Relaxed structures: Mg2Pb3Se3S2

A uniaxial stress strained Mg2Pb3Se3S2 along [100]. Positive strain is tensile. Indices refer to the conventional cell of the ordered crystal (Imm2). The atoms and the rest of the lattice relaxed, so that the only stress is the imposed one.

Mg2Pb3Se3S2 (Imm2), unstable to distortion according to a learned potential, relaxed in HSE06 (VASP):
{"group": "Imm2", "cell": {"a": 4.051, "b": 5.92, "c": 20.784}, "sites": [["Mg", "2a", 0, 0, 0.7966], ["Mg", "2a", 0, 0, 0.9943], ["Pb", "2a", 0, 0, 0.1998], ["Pb", "2a", 0, 0, 0.4056], ["Pb", "2a", 0, 0, 0.6], ["S", "2b", 0, 0.5, 0.0045], ["S", "2b", 0, 0.5, 0.2196], ["Se", "2b", 0, 0.5, 0.3999], ["Se", "2b", 0, 0.5, 0.58], ["Se", "2b", 0, 0.5, 0.7997]]}

Mg2Pb3Se3S2 (Imm2), -1.5% uniaxial strain along [100], relaxed in HSE06 (VASP):
{"group": "Imm2", "cell": {"a": 3.99, "b": 5.928, "c": 20.933}, "sites": [["Mg", "2a", 0, 0, 0.7969], ["Mg", "2a", 0, 0, 0.9942], ["Pb", "2a", 0, 0, 0.1999], ["Pb", "2a", 0, 0, 0.4056], ["Pb", "2a", 0, 0, 0.5999], ["S", "2b", 0, 0.5, 0.0044], ["S", "2b", 0, 0.5, 0.2198], ["Se", "2b", 0, 0.5, 0.3999], ["Se", "2b", 0, 0.5, 0.5798], ["Se", "2b", 0, 0.5, 0.7997]]}

Mg2Pb3Se3S2 (Imm2), -1.5% uniaxial strain along [100], relaxed in PBEsol (VASP):
{"group": "Imm2", "cell": {"a": 3.975, "b": 5.875, "c": 20.696}, "sites": [["Mg", "2a", 0, 0, 0.7975], ["Mg", "2a", 0, 0, 0.9937], ["Pb", "2a", 0, 0, 0.1984], ["Pb", "2a", 0, 0, 0.4062], ["Pb", "2a", 0, 0, 0.6023], ["S", "2b", 0, 0.5, 0.0048], ["S", "2b", 0, 0.5, 0.2179], ["Se", "2b", 0, 0.5, 0.3988], ["Se", "2b", 0, 0.5, 0.5807], ["Se", "2b", 0, 0.5, 0.7999]]}

Mg2Pb3Se3S2 (Imm2), -1.5% uniaxial strain along [100], relaxed in r2SCAN (VASP):
{"group": "Imm2", "cell": {"a": 3.994, "b": 5.937, "c": 20.977}, "sites": [["Mg", "2a", 0, 0, 0.7972], ["Mg", "2a", 0, 0, 0.9941], ["Pb", "2a", 0, 0, 0.1994], ["Pb", "2a", 0, 0, 0.4055], ["Pb", "2a", 0, 0, 0.6005], ["S", "2b", 0, 0.5, 0.0045], ["S", "2b", 0, 0.5, 0.22], ["Se", "2b", 0, 0.5, 0.3998], ["Se", "2b", 0, 0.5, 0.5795], ["Se", "2b", 0, 0.5, 0.7996]]}

Mg2Pb3Se3S2 (Imm2), -0.75% uniaxial strain along [100], relaxed in HSE06 (VASP):
{"group": "Imm2", "cell": {"a": 4.02, "b": 5.924, "c": 20.857}, "sites": [["Mg", "2a", 0, 0, 0.7968], ["Mg", "2a", 0, 0, 0.9942], ["Pb", "2a", 0, 0, 0.1998], ["Pb", "2a", 0, 0, 0.4056], ["Pb", "2a", 0, 0, 0.6], ["S", "2b", 0, 0.5, 0.0045], ["S", "2b", 0, 0.5, 0.2197], ["Se", "2b", 0, 0.5, 0.3999], ["Se", "2b", 0, 0.5, 0.5799], ["Se", "2b", 0, 0.5, 0.7997]]}

Mg2Pb3Se3S2 (Imm2), -0.75% uniaxial strain along [100], relaxed in PBEsol (VASP):
{"group": "Imm2", "cell": {"a": 4.005, "b": 5.872, "c": 20.615}, "sites": [["Mg", "2a", 0, 0, 0.7974], ["Mg", "2a", 0, 0, 0.9937], ["Pb", "2a", 0, 0, 0.1984], ["Pb", "2a", 0, 0, 0.4062], ["Pb", "2a", 0, 0, 0.6024], ["S", "2b", 0, 0.5, 0.0048], ["S", "2b", 0, 0.5, 0.2178], ["Se", "2b", 0, 0.5, 0.3988], ["Se", "2b", 0, 0.5, 0.5807], ["Se", "2b", 0, 0.5, 0.7998]]}

Mg2Pb3Se3S2 (Imm2), -0.75% uniaxial strain along [100], relaxed in r2SCAN (VASP):
{"group": "Imm2", "cell": {"a": 4.025, "b": 5.934, "c": 20.902}, "sites": [["Mg", "2a", 0, 0, 0.7971], ["Mg", "2a", 0, 0, 0.9942], ["Pb", "2a", 0, 0, 0.1993], ["Pb", "2a", 0, 0, 0.4055], ["Pb", "2a", 0, 0, 0.6006], ["S", "2b", 0, 0.5, 0.0045], ["S", "2b", 0, 0.5, 0.2199], ["Se", "2b", 0, 0.5, 0.3998], ["Se", "2b", 0, 0.5, 0.5796], ["Se", "2b", 0, 0.5, 0.7995]]}

Mg2Pb3Se3S2 (Imm2), +0.75% uniaxial strain along [100], relaxed in HSE06 (VASP):
{"group": "Imm2", "cell": {"a": 4.081, "b": 5.915, "c": 20.713}, "sites": [["Mg", "2a", 0, 0, 0.7964], ["Mg", "2a", 0, 0, 0.9944], ["Pb", "2a", 0, 0, 0.1997], ["Pb", "2a", 0, 0, 0.4056], ["Pb", "2a", 0, 0, 0.6001], ["S", "2b", 0, 0.5, 0.0046], ["S", "2b", 0, 0.5, 0.2195], ["Se", "2b", 0, 0.5, 0.3999], ["Se", "2b", 0, 0.5, 0.5801], ["Se", "2b", 0, 0.5, 0.7996]]}

Mg2Pb3Se3S2 (Imm2), +0.75% uniaxial strain along [100], relaxed in PBEsol (VASP):
{"group": "Imm2", "cell": {"a": 4.066, "b": 5.865, "c": 20.459}, "sites": [["Mg", "2a", 0, 0, 0.7972], ["Mg", "2a", 0, 0, 0.9939], ["Pb", "2a", 0, 0, 0.1983], ["Pb", "2a", 0, 0, 0.4063], ["Pb", "2a", 0, 0, 0.6025], ["S", "2b", 0, 0.5, 0.0048], ["S", "2b", 0, 0.5, 0.2177], ["Se", "2b", 0, 0.5, 0.3987], ["Se", "2b", 0, 0.5, 0.5808], ["Se", "2b", 0, 0.5, 0.7998]]}

Mg2Pb3Se3S2 (Imm2), +0.75% uniaxial strain along [100], relaxed in r2SCAN (VASP):
{"group": "Imm2", "cell": {"a": 4.085, "b": 5.925, "c": 20.753}, "sites": [["Mg", "2a", 0, 0, 0.7968], ["Mg", "2a", 0, 0, 0.9944], ["Pb", "2a", 0, 0, 0.1993], ["Pb", "2a", 0, 0, 0.4056], ["Pb", "2a", 0, 0, 0.6007], ["S", "2b", 0, 0.5, 0.0046], ["S", "2b", 0, 0.5, 0.2196], ["Se", "2b", 0, 0.5, 0.3998], ["Se", "2b", 0, 0.5, 0.5798], ["Se", "2b", 0, 0.5, 0.7995]]}

Mg2Pb3Se3S2 (Imm2), +1.5% uniaxial strain along [100], relaxed in HSE06 (VASP):
{"group": "Imm2", "cell": {"a": 4.112, "b": 5.911, "c": 20.643}, "sites": [["Mg", "2a", 0, 0, 0.7963], ["Mg", "2a", 0, 0, 0.9945], ["Pb", "2a", 0, 0, 0.1997], ["Pb", "2a", 0, 0, 0.4056], ["Pb", "2a", 0, 0, 0.6001], ["S", "2b", 0, 0.5, 0.0046], ["S", "2b", 0, 0.5, 0.2194], ["Se", "2b", 0, 0.5, 0.3999], ["Se", "2b", 0, 0.5, 0.5802], ["Se", "2b", 0, 0.5, 0.7996]]}

Mg2Pb3Se3S2 (Imm2), +1.5% uniaxial strain along [100], relaxed in PBEsol (VASP):
{"group": "Imm2", "cell": {"a": 4.096, "b": 5.861, "c": 20.383}, "sites": [["Mg", "2a", 0, 0, 0.7971], ["Mg", "2a", 0, 0, 0.994], ["Pb", "2a", 0, 0, 0.1983], ["Pb", "2a", 0, 0, 0.4063], ["Pb", "2a", 0, 0, 0.6025], ["S", "2b", 0, 0.5, 0.0049], ["S", "2b", 0, 0.5, 0.2176], ["Se", "2b", 0, 0.5, 0.3987], ["Se", "2b", 0, 0.5, 0.5808], ["Se", "2b", 0, 0.5, 0.7998]]}

Mg2Pb3Se3S2 (Imm2), +1.5% uniaxial strain along [100], relaxed in r2SCAN (VASP):
{"group": "Imm2", "cell": {"a": 4.116, "b": 5.921, "c": 20.684}, "sites": [["Mg", "2a", 0, 0, 0.7966], ["Mg", "2a", 0, 0, 0.9945], ["Pb", "2a", 0, 0, 0.1992], ["Pb", "2a", 0, 0, 0.4056], ["Pb", "2a", 0, 0, 0.6008], ["S", "2b", 0, 0.5, 0.0047], ["S", "2b", 0, 0.5, 0.2195], ["Se", "2b", 0, 0.5, 0.3998], ["Se", "2b", 0, 0.5, 0.5799], ["Se", "2b", 0, 0.5, 0.7995]]}

Mg2Pb3Se3S2 (Imm2), +1.5% uniaxial strain along [100], other dimensions held, relaxed in HSE06 (VASP):
{"group": "Imm2", "cell": {"a": 4.112, "b": 5.92, "c": 20.785}, "sites": [["Mg", "2a", 0, 0, 0.7959], ["Mg", "2a", 0, 0, 0.9946], ["Pb", "2a", 0, 0, 0.2001], ["Pb", "2a", 0, 0, 0.4055], ["Pb", "2a", 0, 0, 0.5993], ["S", "2b", 0, 0.5, 0.0045], ["S", "2b", 0, 0.5, 0.2198], ["Se", "2b", 0, 0.5, 0.4004], ["Se", "2b", 0, 0.5, 0.5802], ["Se", "2b", 0, 0.5, 0.7997]]}

Mg2Pb3Se3S2 (Imm2), +1.5% uniaxial strain along [100], other dimensions held, relaxed in PBEsol (VASP):
{"group": "Imm2", "cell": {"a": 4.096, "b": 5.869, "c": 20.536}, "sites": [["Mg", "2a", 0, 0, 0.7968], ["Mg", "2a", 0, 0, 0.9942], ["Pb", "2a", 0, 0, 0.1987], ["Pb", "2a", 0, 0, 0.4062], ["Pb", "2a", 0, 0, 0.6019], ["S", "2b", 0, 0.5, 0.0047], ["S", "2b", 0, 0.5, 0.2177], ["Se", "2b", 0, 0.5, 0.399], ["Se", "2b", 0, 0.5, 0.5809], ["Se", "2b", 0, 0.5, 0.7998]]}

Mg2Pb3Se3S2 (Imm2), +1.5% uniaxial strain along [100], other dimensions held, relaxed in r2SCAN (VASP):
{"group": "Imm2", "cell": {"a": 4.116, "b": 5.929, "c": 20.827}, "sites": [["Mg", "2a", 0, 0, 0.7963], ["Mg", "2a", 0, 0, 0.9946], ["Pb", "2a", 0, 0, 0.1996], ["Pb", "2a", 0, 0, 0.4055], ["Pb", "2a", 0, 0, 0.6001], ["S", "2b", 0, 0.5, 0.0045], ["S", "2b", 0, 0.5, 0.2198], ["Se", "2b", 0, 0.5, 0.4001], ["Se", "2b", 0, 0.5, 0.5799], ["Se", "2b", 0, 0.5, 0.7995]]}
